Crystal record: BaSrVO4 (Cmcm)

BaSrVO4 was built from Sr2VO4 (I4/mmm) by replacing 50% of the Sr by Ba in an ordered pattern.

Method
We optimised the atoms and lattice with plane-wave r2SCAN in VASP, keeping the symmetry. For comparison we relaxed it with PBEsol (VASP) and the machine-learned potential PET-OMat-S.

Computing times, on virtual CPUs of a shared Intel Xeon server
Method | k-points | One run
r2SCAN (VASP) | 6×6×6 | not given
r2SCAN (GPAW) | 6×6×6 | 33 min on 8 CPUs
PBEsol (VASP) | 6×6×6 | not given
v2-sregTM (VASP) | 6×6×6 | not given
HSE06 (VASP) | 4×3×4 | not given
PET-OMat-S | n/a | under 1 s on 1 CPU
PBEsol+DMFT (w2dynamics) | 8×6×8 | not given
One run is the wall time to compute the 14-atom cell from scratch, at fixed geometry with those k-points, plus any analysis of its bands, orbitals and charges, which differs between methods. DMFT's k-points and times are for primitive cells, which can have fewer atoms, and one run covers its bands and all the iterations of its loop.

r2SCAN tends to overstate a metal's moments. r2SCAN often misses the gap of magnetic compounds like this one. Bulk BaSrVO4 was computed with parallel spins. At its relaxed geometry under PBEsol, one antiparallel start ends about 65 meV per magnetic atom higher, and no other order was tried. That test may not hold for r2SCAN, which finds much larger moments.

Properties
Method | Formation energy (eV/atom) | Spin moment per atom (μB) | Volume per atom (Å³) | Bulk modulus (GPa)
r2SCAN | −3.020 | 0.14 | 14.01 | n/a
PBEsol | −2.842 | 0.11 | 13.67 | n/a
PET-OMat-S | n/a | n/a | 14.87 | 97

It has no band gap in r2SCAN, and the states at the Fermi level are mainly V d. Dynamical mean-field theory (PBEsol+DMFT in w2dynamics; U = 5.8 eV and J = 0.64 eV on V d; a static U of 8 eV on O p) describes the paramagnet at 600 K. Such results depend on U and J, and some true Mott insulators stay metals. The paramagnet is a Fermi liquid. It has a mass enhancement of 2.2 and unscreened d moments of up to 0.7 μB.

Stability
At 0 K, PET-OMat-S finds no imaginary vibration in a supercell of 56 atoms. Its r2SCAN energy of mixing from Sr2VO4 and Ba2VO4 in the I4/mmm structure is +21 meV/atom.

Structure
{"space_group": "Cmcm (No. 63)", "abc_angstrom": [5.468, 13.051, 5.497], "angles": [90, 90, 90], "sites": [["O", "8d", 0.25, 0.25, 0], ["O", "4c", 0, 0.1024, 0.75], ["O", "4c", 0, 0.5932, 0.25], ["V", "4c", 0, 0.749, 0.25], ["Ba", "4c", 0, 0.1005, 0.25], ["Sr", "4c", 0, 0.3911, 0.25]]}